Monoclinic Cu4TaNb3O12 from first principles

Cu4TaNb3O12 was modelled from CuNbO3 (C2/m) by replacing 25% of the Nb by Ta in an ordered pattern.

How was it computed?
Structure relaxed by HSE06 in our DFT code. Also run on that structure: PBEsol+U (VASP; U = 7 eV on Cu d). Relaxed separately: r2SCAN (our DFT code).

Computing times, on virtual CPUs of a shared AMD EPYC server
Method | k-points | One run
HSE06 (our DFT code) | 3×3×3 | 84 s on 2 CPUs
r2SCAN (our DFT code) | 4×4×3 | 86 s on 1 CPU
PBEsol+U (VASP) | 4×4×3 | not given
r2SCAN+D3(BJ) (our DFT code) | 4×4×3 | 48 s on 1 CPU
RS-DDH (our DFT code) | 2×2×2 | 65 s on 1 CPU
One run is the wall time to compute the 20-atom cell from scratch, at fixed geometry with those k-points, plus any analysis of its bands, orbitals and charges, which differs between methods. One run of RS-DDH (our DFT code) leaves out the run for its permittivity. Semilocal runs correct the energies, forces and stresses of HSE06 (our DFT code) for a coarse k-mesh, and a single run's time leaves them out.

The HSE06 k-mesh is coarse, which can put its gap about 0.05 eV off.

Where are the atoms?
data_Cu4TaNb3O12
_symmetry_space_group_name_H-M 'C2'
_symmetry_Int_Tables_number 5
_cell_length_a 9.56
_cell_length_b 8.554
_cell_length_c 6.88
_cell_angle_alpha 90
_cell_angle_beta 91.95
_cell_angle_gamma 90
loop_
_atom_site_label
_atom_site_fract_x
_atom_site_fract_y
_atom_site_fract_z
O1 0.37 0.4988 0.4433
O2 0.3031 0.0003 0.0372
O3 0.09 0.8373 0.247
O4 0.0893 0.1623 0.2475
O5 0.3672 0.1615 0.3944
O6 0.1327 0.3374 0.605
Cu1 0 0.8345 0
Cu2 0 0.164 0
Cu3 0.2775 0.4996 0.2039
Ta1 0 0.802 0.5
Nb1 0 0.202 0.5
Nb2 0.2465 0.0014 0.2798

What is known of its stability?
At 0 K, HSE06 finds no imaginary vibration at the zone centre.

What does the calculation predict?
Band gap (eV): HSE06 gives 2.49, r2SCAN gives 1.34, PBEsol+U gives 1.97
Formation energy (eV/atom): HSE06 gives −2.104, r2SCAN gives −2.179
Volume per atom (Å³): HSE06 gives 14.06, r2SCAN gives 13.74

What has been measured?
The measured band gap is 1.97 eV (Zoellner et al., 2016; on samples of about this composition whose sites are disordered), while HSE06 gives 2.49 eV.